Relaxed structures: Rb4Zn2PbSn

One point defect at a time was put into Rb4Zn2PbSn: Sn vacancy; Sn-on-Pb antisite. The perfect cell has 32 atoms. Its lattice was held, and the atoms relaxed.

Rb4Zn2PbSn (Amm2), relaxed in r2SCAN:
{"group": "Amm2", "cell": {"a": 6.746, "b": 11.452, "c": 8.302}, "sites": [["Pb", "2a", 0, 0, 0.4135], ["Rb", "4d", 0, 0.1658, 0.9975], ["Rb", "4e", 0.5, 0.1675, 0.3078], ["Sn", "2b", 0.5, 0, 0.8945], ["Zn", "4c", 0.2528, 0, 0.6567]]}

Rb4Zn2PbSn (Amm2), relaxed in r2SCAN+rVV10:
{"group": "Amm2", "cell": {"a": 6.678, "b": 11.314, "c": 8.217}, "sites": [["Pb", "2a", 0, 0, 0.4105], ["Rb", "4d", 0, 0.1661, 0.9984], ["Rb", "4e", 0.5, 0.1677, 0.3074], ["Sn", "2b", 0.5, 0, 0.8969], ["Zn", "4c", 0.2526, 0, 0.6565]]}

A neutral Sn vacancy in Rb4Zn2PbSn (Amm2), 32-atom cell, spin-polarized, relaxed in r2SCAN:
{"group": "Amm2", "cell": {"a": 11.452, "b": 13.492, "c": 16.603}, "sites": [["Pb", "4d", 0, 0.2471, 0.5311], ["Pb", "4e", 0.5, 0.245, 0.2948], ["Rb", "4c", 0.1693, 0, 0.5994], ["Rb", "4c", 0.1707, 0, 0.0879], ["Rb", "4c", 0.3262, 0, 0.3525], ["Rb", "4c", 0.3327, 0, 0.8453], ["Rb", "8f", 0.1655, 0.2476, 0.7536], ["Rb", "8f", 0.3354, 0.2486, 0.5032], ["Sn", "2a", 0, 0, 0.7945], ["Sn", "2b", 0.5, 0, 0.0504], ["Sn", "2b", 0.5, 0, 0.5575], ["Zn", "4d", 0, 0.0904, 0.4276], ["Zn", "4d", 0, 0.116, 0.9178], ["Zn", "4e", 0.5, 0.1193, 0.1724], ["Zn", "4e", 0.5, 0.1262, 0.6745]]}

A neutral Sn vacancy in Rb4Zn2PbSn (Amm2), 32-atom cell, spin-polarized, relaxed in PBEsol (doubtful):
{"group": "Amm2", "cell": {"a": 11.31, "b": 13.3, "c": 16.441}, "sites": [["Pb", "4d", 0, 0.2442, 0.5341], ["Pb", "4e", 0.5, 0.2471, 0.296], ["Rb", "4c", 0.171, 0, 0.5996], ["Rb", "4c", 0.1715, 0, 0.0894], ["Rb", "4c", 0.3254, 0, 0.3513], ["Rb", "4c", 0.3313, 0, 0.8467], ["Rb", "8f", 0.1669, 0.2475, 0.7535], ["Rb", "8f", 0.3349, 0.2489, 0.5033], ["Sn", "2a", 0, 0, 0.7946], ["Sn", "2b", 0.5, 0, 0.0487], ["Sn", "2b", 0.5, 0, 0.5523], ["Zn", "4d", 0, 0.092, 0.4242], ["Zn", "4d", 0, 0.1173, 0.9191], ["Zn", "4e", 0.5, 0.1194, 0.1725], ["Zn", "4e", 0.5, 0.1231, 0.6737]]}

A neutral Sn vacancy in Rb4Zn2PbSn (Amm2), 32-atom cell, spin-polarized, relaxed in r2SCAN+rVV10:
{"group": "Amm2", "cell": {"a": 11.314, "b": 13.356, "c": 16.434}, "sites": [["Pb", "4d", 0, 0.2466, 0.5324], ["Pb", "4e", 0.5, 0.2449, 0.2963], ["Rb", "4c", 0.1694, 0, 0.5991], ["Rb", "4c", 0.1707, 0, 0.0898], ["Rb", "4c", 0.3249, 0, 0.3527], ["Rb", "4c", 0.3323, 0, 0.8454], ["Rb", "8f", 0.1656, 0.2477, 0.7529], ["Rb", "8f", 0.3352, 0.2488, 0.5027], ["Sn", "2a", 0, 0, 0.7936], ["Sn", "2b", 0.5, 0, 0.0492], ["Sn", "2b", 0.5, 0, 0.5563], ["Zn", "4d", 0, 0.091, 0.4257], ["Zn", "4d", 0, 0.1155, 0.9185], ["Zn", "4e", 0.5, 0.1191, 0.1727], ["Zn", "4e", 0.5, 0.1265, 0.6746]]}

A neutral Sn-on-Pb antisite in Rb4Zn2PbSn (Amm2), 32-atom cell, relaxed in r2SCAN:
{"group": "Amm2", "cell": {"a": 11.452, "b": 13.492, "c": 16.603}, "sites": [["Pb", "2a", 0, 0, 0.7934], ["Pb", "2b", 0.5, 0, 0.0431], ["Pb", "2b", 0.5, 0, 0.5433], ["Rb", "4c", 0.1649, 0, 0.5008], ["Rb", "4c", 0.1661, 0, 0.0007], ["Rb", "4c", 0.3334, 0, 0.2511], ["Rb", "4c", 0.3341, 0, 0.7513], ["Rb", "8f", 0.167, 0.2489, 0.3461], ["Rb", "8f", 0.3327, 0.2499, 0.596], ["Sn", "2a", 0, 0, 0.2909], ["Sn", "4d", 0, 0.2485, 0.054], ["Sn", "4e", 0.5, 0.2498, 0.3027], ["Zn", "4d", 0, 0.1247, 0.1728], ["Zn", "4d", 0, 0.1267, 0.672], ["Zn", "4e", 0.5, 0.1261, 0.4216], ["Zn", "4e", 0.5, 0.1265, 0.9216]]}

A neutral Sn-on-Pb antisite in Rb4Zn2PbSn (Amm2), 32-atom cell, relaxed in PBEsol:
{"group": "Amm2", "cell": {"a": 11.31, "b": 13.3, "c": 16.441}, "sites": [["Pb", "2a", 0, 0, 0.7951], ["Pb", "2b", 0.5, 0, 0.0449], ["Pb", "2b", 0.5, 0, 0.5452], ["Rb", "4c", 0.166, 0, 0.501], ["Rb", "4c", 0.1672, 0, 0.0008], ["Rb", "4c", 0.3321, 0, 0.2513], ["Rb", "4c", 0.333, 0, 0.7516], ["Rb", "8f", 0.1684, 0.2488, 0.3462], ["Rb", "8f", 0.3312, 0.2499, 0.5961], ["Sn", "2a", 0, 0, 0.2931], ["Sn", "4d", 0, 0.2482, 0.0517], ["Sn", "4e", 0.5, 0.2497, 0.3003], ["Zn", "4d", 0, 0.1247, 0.1728], ["Zn", "4d", 0, 0.1273, 0.6719], ["Zn", "4e", 0.5, 0.1265, 0.4215], ["Zn", "4e", 0.5, 0.1271, 0.9215]]}

A neutral Sn-on-Pb antisite in Rb4Zn2PbSn (Amm2), 32-atom cell, relaxed in r2SCAN+rVV10:
{"group": "Amm2", "cell": {"a": 11.314, "b": 13.356, "c": 16.434}, "sites": [["Pb", "2a", 0, 0, 0.795], ["Pb", "2b", 0.5, 0, 0.0447], ["Pb", "2b", 0.5, 0, 0.5447], ["Rb", "4c", 0.1654, 0, 0.5003], ["Rb", "4c", 0.1664, 0, 0.0004], ["Rb", "4c", 0.3332, 0, 0.2507], ["Rb", "4c", 0.3337, 0, 0.7509], ["Rb", "8f", 0.1673, 0.249, 0.3463], ["Rb", "8f", 0.3324, 0.2499, 0.5962], ["Sn", "2a", 0, 0, 0.2921], ["Sn", "4d", 0, 0.2488, 0.0527], ["Sn", "4e", 0.5, 0.2498, 0.3015], ["Zn", "4d", 0, 0.1249, 0.1727], ["Zn", "4d", 0, 0.1264, 0.6721], ["Zn", "4e", 0.5, 0.1261, 0.4217], ["Zn", "4e", 0.5, 0.1264, 0.9217]]}
